CrTaC2 (P4/mmm)

CrTaC2 was derived from VTaC2 (P4/mmm; itself made from TaC by substitution) by replacing V by Cr.

Our DFT code relaxed the cell in PBEsol, with our DFT code's soft PAW datasets, plane waves to 420 eV, Gaussian smearing of 0.1 eV. A copy was also relaxed with the machine-learned potential MACE-MPA-0, r2SCAN+rVV10 (our DFT code) and PBE (Quantum ESPRESSO).

Computing times, on virtual CPUs of a shared Intel Xeon (Granite Rapids) server
Method | k-points | One run
PBEsol (our DFT code) | 11×11×8 | 27 s on 1 CPU
PBE (Quantum ESPRESSO) | 11×11×8 | not given
r2SCAN+rVV10 (our DFT code) | 11×11×8 | 88 s on 1 CPU
MACE-MPA-0 | n/a | under 1 s on 1 CPU
One run is the wall time to compute the 4-atom cell from scratch, at fixed geometry with those k-points, plus any analysis of its bands, orbitals and charges, which differs between methods.

The density of states is a broadened average over interpolated bands, and can be 20% or more from the value at the Fermi level itself. The formation energy's elemental references include diamond-cubic C. The Fermi velocity is from interpolated bands, which at times puts it 10 to 20% too low. Bulk CrTaC2 was computed with parallel spins. At its relaxed geometry under PBEsol, the lower of two antiparallel starts ends within 15 meV per magnetic atom, so the true order is left open.

The crystal is tetragonal (P4/mmm). Its primitive cell in fractional coordinates:
a, b, c = 3.052, 3.052, 4.291 Å; α, β, γ = 90°, 90°, 90°
C 0 0 0.5
C 0.5 0.5 0
Cr 0.5 0.5 0.5
Ta 0 0 0

Property | PBEsol | MACE-MPA-0 | r2SCAN+rVV10 | PBE
Formation energy (eV/atom) | −0.208 | −0.245 | −0.367 | n/a
Spin moment per atom (μB) | 0.49 | n/a | 0.62 | 0.56
Volume per atom (Å³) | 9.99 | 10.01 | 10.29 | 10.33
Bulk modulus (GPa) | 284 | 290 | n/a | n/a
Density of states at E_F (states/eV per atom) | 0.62 | n/a | 0.22 | 0.51
Shear modulus (GPa) | 191 | 152 | n/a | n/a
Debye temperature from elasticity (K) | 647 | 582 | n/a | n/a
Highest phonon at Γ (cm⁻¹) | 674 | 507 | n/a | n/a
Mean Fermi velocity (10⁵ m/s) | 3.1 | n/a | 5.9 | 3.4

It has no band gap in PBEsol, and the states at the Fermi level are mainly Cr d.

At 0 K, PBEsol finds no imaginary vibration at the zone centre, though MACE-MPA-0 finds it unstable, with imaginary vibration at the zone centre (down to 133i cm⁻¹).